Relaxed structures: Ba2BiTaO6

In Ba2BiTaO6, one Bi atom in 4 was replaced by Be, K or Lu. All runs used one cell of 40 atoms, in which the atoms and the lattice relaxed.

Ba2BiTaO6 (R-3), relaxed in r2SCAN+D3(BJ)-ATM:
{"group": "R-3", "cell": {"a": 6.082, "c": 14.676}, "sites": [["Ba", "6c", 0, 0, 0.2511], ["Bi", "3a", 0, 0, 0], ["O", "18f", 0.0299, 0.4612, 0.2446], ["Ta", "3b", 0, 0, 0.5]]}

Be substituting for Bi in Ba2BiTaO6 (R-3), 1 in 4, spin-polarized, relaxed in r2SCAN:
{"group": "R3", "cell": {"a": 11.958, "c": 14.83}, "sites": [["Ba", "3a", 0, 0, 0.2668], ["Ba", "3a", 0, 0, 0.7588], ["Ba", "9b", 0.017, 0.5116, 0.7437], ["Ba", "9b", 0.1777, 0.3581, 0.5851], ["Be", "3a", 0, 0, 0.0722], ["Bi", "9b", 0.167, 0.3354, 0.3308], ["O", "9b", 0.0022, 0.7398, 0.2314], ["O", "9b", 0.0114, 0.284, 0.758], ["O", "9b", 0.0318, 0.769, 0.7389], ["O", "9b", 0.045, 0.8928, 0.4263], ["O", "9b", 0.0912, 0.1873, 0.8996], ["O", "9b", 0.1126, 0.4299, 0.9173], ["O", "9b", 0.151, 0.0774, 0.0887], ["O", "9b", 0.1519, 0.0404, 0.5838], ["Ta", "3a", 0, 0, 0.5042], ["Ta", "9b", 0.1701, 0.341, 0.8305]]}

Be substituting for Bi in Ba2BiTaO6 (R-3), 1 in 4, spin-polarized, relaxed in PBEsol:
{"group": "R3", "cell": {"a": 11.89, "c": 14.726}, "sites": [["Ba", "3a", 0, 0, 0.2671], ["Ba", "3a", 0, 0, 0.7579], ["Ba", "9b", 0.0182, 0.512, 0.7434], ["Ba", "9b", 0.1792, 0.3602, 0.5852], ["Be", "3a", 0, 0, 0.0709], ["Bi", "9b", 0.1671, 0.3352, 0.3314], ["O", "9b", 0.0042, 0.7362, 0.2289], ["O", "9b", 0.0079, 0.2848, 0.7612], ["O", "9b", 0.0331, 0.7747, 0.737], ["O", "9b", 0.0401, 0.8885, 0.4245], ["O", "9b", 0.0902, 0.1858, 0.901], ["O", "9b", 0.1177, 0.4319, 0.9197], ["O", "9b", 0.1506, 0.0343, 0.5835], ["O", "9b", 0.1521, 0.0782, 0.088], ["Ta", "3a", 0, 0, 0.5043], ["Ta", "9b", 0.1698, 0.3404, 0.8309]]}

Be substituting for Bi in Ba2BiTaO6 (R-3), 1 in 4, spin-polarized, relaxed in r2SCAN+D3(BJ)-ATM:
{"group": "R3", "cell": {"a": 11.93, "c": 14.785}, "sites": [["Ba", "3a", 0, 0, 0.2664], ["Ba", "3a", 0, 0, 0.7589], ["Ba", "9b", 0.0168, 0.5114, 0.7437], ["Ba", "9b", 0.1779, 0.3583, 0.585], ["Be", "3a", 0, 0, 0.0715], ["Bi", "9b", 0.1671, 0.3353, 0.3311], ["O", "9b", 0.0024, 0.7395, 0.2313], ["O", "9b", 0.0108, 0.2838, 0.7585], ["O", "9b", 0.0317, 0.7698, 0.7388], ["O", "9b", 0.0448, 0.8924, 0.4258], ["O", "9b", 0.091, 0.1869, 0.9002], ["O", "9b", 0.113, 0.4301, 0.9175], ["O", "9b", 0.1512, 0.0775, 0.0884], ["O", "9b", 0.1519, 0.0397, 0.5835], ["Ta", "3a", 0, 0, 0.5042], ["Ta", "9b", 0.17, 0.3408, 0.8307]]}

K substituting for Bi in Ba2BiTaO6 (R-3), 1 in 4, relaxed in r2SCAN:
40
Lattice="6.0812 3.4802 -4.9436 6.0889 -3.5155 4.9277 0.0268 -6.9675 -4.9153" pbc="T T T"
Ba 6.089 -3.491 -6.376
O 8.781 -3.43 -6.35
O 4.635 -1.18 -6.415
O 4.5 -5.95 -6.205
O 7.567 -0.543 -5.975
Bi 9.092 -1.757 -4.969
Bi 6.112 -6.977 -4.928
Bi 3.095 -1.708 -4.941
O 3.384 0.181 -3.854
Ba 9.197 -5.3 -3.753
Ba 6.09 0.153 -3.769
Ba 3.032 -5.274 -3.692
O 4.669 -2.812 -3.682
O 7.772 2.289 -3.685
O 4.479 -7.73 -3.555
O 6.324 -5.119 -3.595
O 10.39 -7.717 -3.465
O 7.495 -2.524 -3.493
O 0.475 -5.107 -3.35
Ta 6.094 -3.482 -2.478
Ta 9.124 -8.739 -2.443
O 1.735 0.514 -1.713
O 4.686 -4.466 -1.402
O 5.855 -1.91 -1.264
O 7.767 0.782 -1.336
O 8.767 -7.294 -1.162
Ba 6.065 -6.982 -1.232
O 7.504 -4.19 -1.217
O 11.723 -2.144 -1.223
Ba 2.992 -1.696 -1.174
Ba 9.164 -1.737 -1.184
O 4.421 -8.997 -1.083
K 6.109 -10.435 -0.053
O 4.714 -6.442 1.166
Ba 6.145 -3.504 1.243
O 7.609 -1.081 1.242
O 7.477 -5.935 1.516
O 3.444 -3.43 1.503
Ta 6.099 -6.982 2.45
Ta 3.071 -1.763 2.468

K substituting for Bi in Ba2BiTaO6 (R-3), 1 in 4, relaxed in PBEsol:
40
Lattice="6.0491 3.4666 -4.9092 6.063 -3.5105 4.895 0.031 -6.9354 -4.8722" pbc="T T T"
Ba 6.051 -3.474 -6.359
O 4.625 -1.199 -6.402
O 8.696 -3.44 -6.297
O 4.551 -5.855 -6.205
O 7.531 -0.512 -5.917
Bi 6.091 -6.945 -4.889
Bi 3.075 -1.71 -4.906
Bi 9.06 -1.745 -4.914
Ba 9.164 -5.255 -3.756
O 3.388 0.215 -3.843
Ba 3.037 -5.223 -3.652
O 4.65 -2.821 -3.671
Ba 6.056 0.114 -3.743
O 4.373 -7.631 -3.566
O 6.347 -5.093 -3.565
O 7.644 2.188 -3.621
O 10.257 -7.611 -3.481
O 7.465 -2.469 -3.423
O 0.521 -5.097 -3.318
Ta 6.069 -3.467 -2.451
Ta 3.088 -8.687 -2.422
Ta 9.087 -8.71 -2.418
O 1.778 0.459 -1.671
O 4.662 -4.483 -1.412
O 7.809 0.705 -1.272
Ba 6.049 -6.929 -1.24
O 7.462 -4.159 -1.172
O 11.641 -2.152 -1.198
O 5.774 -1.916 -1.232
Ba 9.122 -1.739 -1.157
O 4.46 -8.92 -1.095
O 8.707 -7.282 -1.107
Ba 2.98 -1.714 -1.136
O 4.707 -6.434 1.135
Ba 6.14 -3.506 1.259
O 7.489 -1.137 1.298
O 7.46 -5.901 1.518
O 3.477 -3.417 1.474
Ta 6.079 -6.969 2.441
K 6.059 -3.466 4.828

K substituting for Bi in Ba2BiTaO6 (R-3), 1 in 4, relaxed in r2SCAN+D3(BJ)-ATM:
40
Lattice="6.0703 3.4697 -4.9299 6.0769 -3.5045 4.9129 0.027 -6.9439 -4.8995" pbc="T T T"
O 4.629 -1.167 -6.398
Ba 6.075 -3.477 -6.347
O 8.763 -3.428 -6.334
O 4.49 -5.923 -6.171
O 7.548 -0.541 -5.962
Bi 6.099 -6.953 -4.914
Bi 3.084 -1.707 -4.924
Bi 9.079 -1.749 -4.949
O 3.382 0.183 -3.829
Ba 6.081 0.151 -3.757
Ba 3.024 -5.258 -3.684
Ba 9.179 -5.283 -3.738
O 4.663 -2.81 -3.684
O 7.764 2.277 -3.693
O 6.324 -5.106 -3.583
O 4.477 -7.708 -3.54
O 7.484 -2.512 -3.483
O 10.382 -7.684 -3.444
O 0.476 -5.089 -3.349
Ta 6.082 -3.472 -2.469
Ta 9.109 -8.71 -2.438
O 1.728 0.524 -1.696
O 4.678 -4.455 -1.401
O 5.834 -1.897 -1.267
O 7.742 0.777 -1.342
O 8.75 -7.254 -1.159
Ba 6.055 -6.969 -1.224
O 7.49 -4.168 -1.206
O 11.699 -2.124 -1.226
Ba 2.984 -1.69 -1.17
Ba 9.147 -1.73 -1.181
O 4.411 -8.984 -1.08
K 6.098 -10.403 -0.046
O 4.702 -6.418 1.156
O 7.603 -1.077 1.229
Ba 6.128 -3.493 1.252
O 7.466 -5.912 1.507
O 3.434 -3.427 1.493
Ta 6.086 -6.961 2.446
Ta 3.061 -1.756 2.462

K substituting for Bi in Ba2BiTaO6 (R-3), 1 in 4, relaxed in HSE06:
40
Lattice="6.0659 3.4746 -4.9424 6.0694 -3.5093 4.9219 0.0283 -6.9671 -4.9198" pbc="T T T"
Ba 6.08 -3.486 -6.392
O 8.756 -3.4 -6.38
O 4.622 -1.198 -6.414
O 4.488 -5.977 -6.192
O 7.548 -0.539 -5.959
Bi 9.06 -1.766 -4.981
Bi 6.096 -6.976 -4.935
Bi 3.098 -1.699 -4.937
O 3.391 0.176 -3.874
Ba 6.078 0.17 -3.783
Ba 3.034 -5.257 -3.693
Ba 9.176 -5.301 -3.747
O 4.656 -2.814 -3.679
O 7.768 2.274 -3.697
O 4.497 -7.736 -3.567
O 6.281 -5.145 -3.597
O 10.37 -7.723 -3.454
O 7.473 -2.557 -3.514
O 0.497 -5.109 -3.335
Ta 9.096 -8.745 -2.455
Ta 6.077 -3.481 -2.484
Ta 3.094 -8.72 -2.448
O 4.677 -4.437 -1.395
O 5.862 -1.878 -1.279
O 7.71 0.807 -1.319
O 8.718 -7.333 -1.179
Ba 6.044 -6.964 -1.232
O 7.479 -4.185 -1.231
O 11.671 -2.15 -1.231
Ba 2.977 -1.699 -1.18
Ba 9.133 -1.739 -1.197
O 4.387 -8.954 -1.06
K 6.093 -10.419 -0.072
O 4.706 -6.463 1.157
Ba 6.124 -3.511 1.219
O 7.585 -1.071 1.206
O 7.45 -5.928 1.526
O 3.444 -3.42 1.558
Ta 6.08 -6.978 2.446
O 7.795 -3.023 3.161

Lu substituting for Bi in Ba2BiTaO6 (R-3), 1 in 4, relaxed in r2SCAN:
{"group": "R-3", "cell": {"a": 12.089, "c": 14.689}, "sites": [["Ba", "6c", 0, 0, 0.252], ["Ba", "18f", 0.0066, 0.5038, 0.7497], ["Bi", "9e", 0, 0.5, 0], ["Lu", "3a", 0, 0, 0], ["O", "18f", 0.0045, 0.7293, 0.7663], ["O", "18f", 0.0235, 0.2388, 0.747], ["O", "18f", 0.0426, 0.1511, 0.4216], ["O", "18f", 0.0799, 0.9042, 0.9133], ["Ta", "3b", 0, 0, 0.5], ["Ta", "9d", 0, 0.5, 0.5]]}

Lu substituting for Bi in Ba2BiTaO6 (R-3), 1 in 4, relaxed in PBEsol:
{"group": "R-3", "cell": {"a": 12.03, "c": 14.586}, "sites": [["Ba", "6c", 0, 0, 0.2532], ["Ba", "18f", 0.008, 0.5047, 0.7496], ["Bi", "9e", 0, 0.5, 0], ["Lu", "3a", 0, 0, 0], ["O", "18f", 0.0024, 0.7247, 0.7685], ["O", "18f", 0.0256, 0.2364, 0.7448], ["O", "18f", 0.0381, 0.1504, 0.421], ["O", "18f", 0.0795, 0.9037, 0.9137], ["Ta", "3b", 0, 0, 0.5], ["Ta", "9d", 0, 0.5, 0.5]]}

Lu substituting for Bi in Ba2BiTaO6 (R-3), 1 in 4, relaxed in r2SCAN+D3(BJ)-ATM:
{"group": "R-3", "cell": {"a": 12.064, "c": 14.652}, "sites": [["Ba", "6c", 0, 0, 0.252], ["Ba", "18f", 0.0068, 0.5038, 0.7497], ["Bi", "9e", 0, 0.5, 0], ["Lu", "3a", 0, 0, 0], ["O", "18f", 0.0042, 0.7288, 0.7664], ["O", "18f", 0.0236, 0.2386, 0.7467], ["O", "18f", 0.0422, 0.1512, 0.4215], ["O", "18f", 0.0798, 0.9042, 0.9133], ["Ta", "3b", 0, 0, 0.5], ["Ta", "9d", 0, 0.5, 0.5]]}

Lu substituting for Bi in Ba2BiTaO6 (R-3), 1 in 4, relaxed in HSE06:
{"group": "R-3", "cell": {"a": 12.068, "c": 14.675}, "sites": [["Ba", "6c", 0, 0, 0.2525], ["Ba", "18f", 0.0065, 0.5039, 0.7497], ["Bi", "9e", 0, 0.5, 0], ["Lu", "3a", 0, 0, 0], ["O", "18f", 0.0042, 0.7285, 0.7666], ["O", "18f", 0.0235, 0.238, 0.747], ["O", "18f", 0.042, 0.151, 0.4216], ["O", "18f", 0.0797, 0.9033, 0.9132], ["Ta", "3b", 0, 0, 0.5], ["Ta", "9d", 0, 0.5, 0.5]]}
